Relaxed structures: C

One point defect at a time was put into pure C: C vacancy; H interstitial. The perfect cell has 72 atoms. Its lattice was held, and the atoms relaxed.

A neutral C vacancy in C (P6/mmm), 72-atom cell, spin-polarized, relaxed in r2SCAN+rVV10 (VASP):
{"group": "P-62m", "cell": {"a": 8.511, "c": 10.619}, "sites": [["C", "2c", "1/3", "2/3", 0], ["C", "2e", 0, 0, 0.3331], ["C", "3f", 0, 0.1701, 0], ["C", "3f", 0, 0.5003, 0], ["C", "3f", 0, 0.6659, 0], ["C", "4h", "1/3", "2/3", 0.3337], ["C", "6i", 0, 0.1666, 0.3333], ["C", "6i", 0, 0.5, 0.3337], ["C", "6i", 0, 0.6667, 0.3335], ["C", "6j", 0.1655, 0.3311, 0], ["C", "6j", 0.1666, 0.4997, 0], ["C", "12l", 0.1666, 0.3333, 0.3335], ["C", "12l", 0.1667, 0.5, 0.3336]]}

A neutral C vacancy in C (P6/mmm), 72-atom cell, spin-polarized, relaxed in rev-vdW-DF2 (VASP) (doubtful):
{"group": "P-62m", "cell": {"a": 8.54, "c": 10.617}, "sites": [["C", "2c", "1/3", "2/3", 0], ["C", "2e", 0, 0, 0.3338], ["C", "3f", 0, 0.169, 0], ["C", "3f", 0, 0.4984, 0], ["C", "3f", 0, 0.6643, 0], ["C", "4h", "1/3", "2/3", 0.3333], ["C", "6i", 0, 0.1666, 0.3335], ["C", "6i", 0, 0.5, 0.3334], ["C", "6i", 0, 0.6667, 0.3333], ["C", "6j", 0.1621, 0.8334, 0], ["C", "6j", 0.1664, 0.498, 0], ["C", "12l", 0.1666, 0.3333, 0.3333], ["C", "12l", 0.1667, 0.5, 0.3333]]}

A neutral H interstitial in C (P6/mmm), 72-atom cell, spin-polarized, relaxed in r2SCAN+rVV10 (VASP):
{"group": "P6/mmm", "cell": {"a": 8.511, "c": 10.619}, "sites": [["C", "6j", 0, 0.1666, 0], ["C", "6j", 0, 0.3333, 0], ["C", "12n", 0, 0.1669, 0.322], ["C", "12n", 0, 0.3333, 0.326], ["C", "12p", 0.1667, 0.5, 0], ["C", "24r", 0.1667, 0.5, 0.3278], ["H", "1b", 0, 0, 0.5]]}

A neutral H interstitial in C (P6/mmm), 72-atom cell, spin-polarized, relaxed in rev-vdW-DF2 (VASP):
{"group": "P6/mmm", "cell": {"a": 8.54, "c": 10.617}, "sites": [["C", "6j", 0, 0.1666, 0], ["C", "6j", 0, 0.3333, 0], ["C", "12n", 0, 0.1669, 0.3226], ["C", "12n", 0, 0.3333, 0.3265], ["C", "12p", 0.1667, 0.5, 0], ["C", "24r", 0.1667, 0.5001, 0.3283], ["H", "1b", 0, 0, 0.5]]}
